Relaxed structures: Mg3Cd3S5Se

One point defect at a time was put into Mg3Cd3S5Se: Mg vacancy (site 1 of 3); Cd-on-Mg antisite (site 2 of 3); Cd vacancy (next to 3 S and 1 Se). The perfect cell has 24 atoms. Its lattice was held, and the atoms relaxed.

Mg3Cd3S5Se (Pm), relaxed in r2SCAN:
{"group": "Pm", "cell": {"a": 7.108, "b": 4.111, "c": 10.086, "beta": 90.09}, "sites": [["Cd", "1a", 0.161, 0, 0.3418], ["Cd", "1b", 0.0012, 0.5, 0.997], ["Cd", "1b", 0.672, 0.5, 0.3429], ["Mg", "1a", 0.4989, 0, 0.9854], ["Mg", "1a", 0.8337, 0, 0.668], ["Mg", "1b", 0.333, 0.5, 0.6663], ["S", "1a", 0.1661, 0, 0.5943], ["S", "1a", 0.8271, 0, 0.9106], ["S", "1b", 0.0009, 0.5, 0.2496], ["S", "1b", 0.3397, 0.5, 0.9097], ["S", "1b", 0.6675, 0.5, 0.5948], ["Se", "1a", 0.4989, 0, 0.2396]]}

Mg3Cd3S5Se (Pm), relaxed in PBEsol:
{"group": "Pm", "cell": {"a": 7.074, "b": 4.094, "c": 10.008, "beta": 90.09}, "sites": [["Cd", "1a", 0.0009, 0, 0.9972], ["Cd", "1a", 0.6731, 0, 0.343], ["Cd", "1b", 0.1603, 0.5, 0.3408], ["Mg", "1a", 0.3325, 0, 0.6651], ["Mg", "1b", 0.4985, 0.5, 0.9858], ["Mg", "1b", 0.8341, 0.5, 0.6677], ["S", "1a", 0.0011, 0, 0.2496], ["S", "1a", 0.3378, 0, 0.9101], ["S", "1a", 0.6677, 0, 0.5945], ["S", "1b", 0.1659, 0.5, 0.5927], ["S", "1b", 0.8287, 0.5, 0.912], ["Se", "1b", 0.4993, 0.5, 0.2415]]}

A neutral Mg vacancy (site 1 of 3) in Mg3Cd3S5Se (Pm), 24-atom cell, spin-polarized, relaxed in r2SCAN:
23
Lattice="-7.1082 -4.1109 0.0053 7.1082 -4.1109 -0.0053 -0.0075 4.1109 10.0859" pbc="T T T"
Cd 0.026 -8.129 0.006
Cd 0.026 -4.204 0.006
S 1.122 -2.055 0.84
S 1.307 -6.166 0.915
S 4.8 -3.776 0.946
S -2.308 -4.446 0.951
Mg 1.159 -2.055 3.289
Mg -2.36 -4.165 3.385
Mg 4.748 -4.057 3.379
Mg -5.892 -2.055 3.374
S -1.209 -2.055 4.038
S 2.366 -4.071 4.083
S 2.366 -0.04 4.083
S 5.968 -2.055 4.198
Cd 2.348 -3.956 6.62
Cd -1.178 -2.055 6.591
Cd 2.348 -0.155 6.62
Cd 5.88 -2.055 6.735
S -0.015 -4.086 7.546
Se -3.627 -2.055 7.527
S -0.015 -0.025 7.546
Se 3.553 -2.055 7.951
Mg 3.38 2.055 10.067

A neutral Mg vacancy (site 1 of 3) in Mg3Cd3S5Se (Pm), 24-atom cell, spin-polarized, relaxed in PBEsol (doubtful):
23
Lattice="-7.0743 -4.0942 0.0055 7.0743 -4.0942 -0.0055 -0.0079 4.0942 10.008" pbc="T T T"
Cd -0.032 -8.136 0.056
Cd -0.032 -4.147 0.056
Mg 3.538 -2.047 0.097
S -2.39 -4.127 0.847
S 4.685 -4.061 0.841
S 1.187 -2.047 0.823
S 1.248 -6.141 0.859
Mg 1.18 -6.141 3.318
Mg -2.354 -4.099 3.285
Mg 4.721 -4.09 3.279
Mg 1.168 -2.047 3.273
S 2.356 -4.073 4.072
S -1.177 -2.047 4.051
S 5.89 -2.047 4.116
S 2.356 -0.022 4.072
Cd 2.361 -3.959 6.585
Cd -1.124 -2.047 6.57
Cd 5.828 -2.047 6.64
Cd 2.361 -0.135 6.585
S 0.001 -4.097 7.507
Se -3.561 -2.047 7.518
S 0.001 0.003 7.507
Se 3.543 -2.047 7.946

A neutral Cd-on-Mg antisite (site 2 of 3) in Mg3Cd3S5Se (Pm), 24-atom cell, relaxed in r2SCAN:
24
Lattice="-7.1082 -4.1109 0.0053 7.1082 -4.1109 -0.0053 -0.0075 4.1109 10.0859" pbc="T T T"
Cd -0.022 -4.096 0.011
Cd -0.022 -0.015 0.011
Mg -3.535 -2.055 0.153
Mg 3.559 -2.055 0.151
S 1.222 -6.166 0.809
S -2.417 -4.111 0.915
S 4.691 -4.111 0.91
S 1.223 -2.055 0.9
Cd 1.185 -6.166 3.342
Mg 1.173 -2.055 3.345
Mg -2.365 -4.105 3.364
Mg -2.365 -0.006 3.364
S 2.394 -4.055 4.118
S -1.184 -2.055 4.091
S 5.865 -2.055 4.106
S 2.394 -0.056 4.118
Cd -1.152 -2.055 6.636
Cd 5.954 -2.055 6.636
Cd 2.334 -4.105 6.65
Cd 2.334 -0.006 6.65
S -0.015 -4.113 7.555
S -0.015 0.002 7.555
Se -3.548 -2.055 7.681
Se 3.567 -2.055 7.686

A neutral Cd-on-Mg antisite (site 2 of 3) in Mg3Cd3S5Se (Pm), 24-atom cell, relaxed in PBEsol:
24
Lattice="-7.0743 -4.0942 0.0055 7.0743 -4.0942 -0.0055 -0.0079 4.0942 10.008" pbc="T T T"
Cd -0.019 -4.08 0.011
Cd -0.019 -0.014 0.011
Mg -3.517 -2.047 0.15
Mg 3.544 -2.047 0.146
S 1.205 -6.141 0.799
S -2.392 -4.095 0.904
S 4.683 -4.093 0.899
S 1.206 -2.047 0.878
Cd 1.18 -6.141 3.312
Mg 1.164 -2.047 3.321
Mg -2.349 -4.088 3.351
Mg -2.349 -0.006 3.351
S 2.376 -4.049 4.085
S -1.177 -2.047 4.077
S 5.853 -2.047 4.087
S 2.376 -0.045 4.085
Cd 2.313 -4.09 6.595
Cd -1.142 -2.047 6.597
Cd 5.93 -2.047 6.595
Cd 2.313 -0.004 6.595
S -0.017 -4.096 7.499
S -0.017 0.002 7.499
Se -3.536 -2.047 7.602
Se 3.543 -2.047 7.605

A neutral Cd vacancy (next to 3 S and 1 Se) in Mg3Cd3S5Se (Pm), 24-atom cell, spin-polarized, relaxed in r2SCAN:
23
Lattice="-7.1082 -4.1109 0.0053 7.1082 -4.1109 -0.0053 -0.0075 4.1109 10.0859" pbc="T T T"
Cd 0 -4.109 0.003
Cd 0 -0.002 0.003
Mg 3.587 -2.055 0.143
Mg -3.543 -2.055 0.176
S 1.226 -6.166 0.903
S -2.402 -4.111 0.918
S 4.706 -4.111 0.913
S 1.24 -2.055 0.896
Mg 1.17 -6.166 3.355
Mg -2.364 -4.101 3.4
Mg 1.154 -2.055 3.375
Mg -2.364 -0.01 3.4
S 2.356 -4.109 4.089
S -1.195 -2.055 4.061
S 5.92 -2.055 4.097
S 2.356 -0.002 4.089
Cd 2.287 -4.1 6.624
Cd 2.287 -0.011 6.624
Cd -1.126 2.055 6.647
S -0.034 -4.092 7.554
Se -3.496 -2.055 7.615
S -0.034 -0.019 7.554
Se 3.563 -2.055 7.672

A neutral Cd vacancy (next to 3 S and 1 Se) in Mg3Cd3S5Se (Pm), 24-atom cell, spin-polarized, relaxed in PBEsol (doubtful):
23
Lattice="-7.0743 -4.0942 0.0055 7.0743 -4.0942 -0.0055 -0.0079 4.0942 10.008" pbc="T T T"
Mg 3.576 -2.047 0.067
Mg -3.526 -2.047 0.177
S 1.2 -6.141 0.886
S -2.385 -4.102 0.899
S 4.689 -4.086 0.893
S 1.238 -2.047 0.868
Mg 1.149 -6.141 3.339
Mg -2.361 -4.081 3.385
Mg 1.131 -2.047 3.357
Mg -2.361 -0.013 3.385
S -1.205 -2.047 4.035
S 2.33 -4.096 4.085
S 5.88 -2.047 4.105
S 2.33 0.001 4.085
Cd 2.264 -4.157 6.608
Cd 2.264 0.063 6.608
Cd -1.091 2.047 6.639
S -0.061 -4.037 7.498
Se -3.3 -2.047 7.469
S -0.061 -0.058 7.498
Se 3.522 -2.047 7.58
Cd -0.01 0.011 10.007
Cd -0.01 4.084 10.007
